Sn4NO (I41md)

This crystal was derived from Ti4NO (I41md) by replacing Ti by Sn.

PBEsol: plane-wave DFT (our DFT code), gave the structure
HSE06: hybrid DFT (our DFT code), at the PBEsol geometry
PET-OMat-S: machine-learned potential, relaxed for itself

Computing times, on virtual CPUs of a shared AMD EPYC server
Method | k-points | One run
PBEsol (our DFT code) | 7×7×7 | 78 s on 1 CPU
r2SCAN (VASP) | 7×7×7 | not given
HSE06 (our DFT code) | 7×7×7 | 74 s on 16 CPUs
PET-OMat-S | n/a | under 1 s on 1 CPU
One run is the wall time to compute the 12-atom cell from scratch, at fixed geometry with those k-points, plus any analysis of its bands, orbitals and charges, which differs between methods.

The cell's proportions changed by 28% as it relaxed. A machine-learned potential finds that this structure, once disturbed, distorts and gains at least 243 meV per atom. HSE06 tends to make a metal's bands too wide and its moments too large, so a GGA is often nearer to measurement. The density of states is a broadened average over interpolated bands, and can be 20% or more from the value at the Fermi level itself.

Property | Method and value
Formation energy (eV/atom) | PBEsol gives 0.030
Volume per atom (Å³) | PBEsol gives 21.70, PET-OMat-S gives 23.52
Density of states within 0.4 eV of E_F (states/eV per atom) | PBEsol gives 0.37, HSE06 gives 0.30
Highest phonon at Γ (cm⁻¹) | PBEsol gives 389, PET-OMat-S gives 356

It has no band gap in PBEsol, and the states at the Fermi level are mainly Sn p. It has none in HSE06 either. VdW-DF2 in the program VASP disagrees on the volume per atom, giving 27.28 Å³.

At 0 K, PBEsol finds it unstable, with imaginary vibration at the zone centre (down to 68i cm⁻¹). In PBEsol it is unstable against its elements.

The crystal is tetragonal (I41md). Its primitive cell in extended XYZ format, in Å:
12
Lattice="-4.5939 4.5939 3.0844 4.5939 -4.5939 3.0844 4.5939 4.5939 -3.0844" pbc="T T T"
N 0 0 6.129
N 0 4.594 1.502
O 0 0 3.115
O 4.594 0 1.573
Sn 0 1.658 4.616
Sn 2.936 0 3.074
Sn 4.594 2.936 1.531
Sn 1.658 4.594 -0.011
Sn 0 1.693 1.502
Sn -1.693 4.594 3.044
Sn 4.594 2.901 -1.582
Sn 1.693 4.594 3.044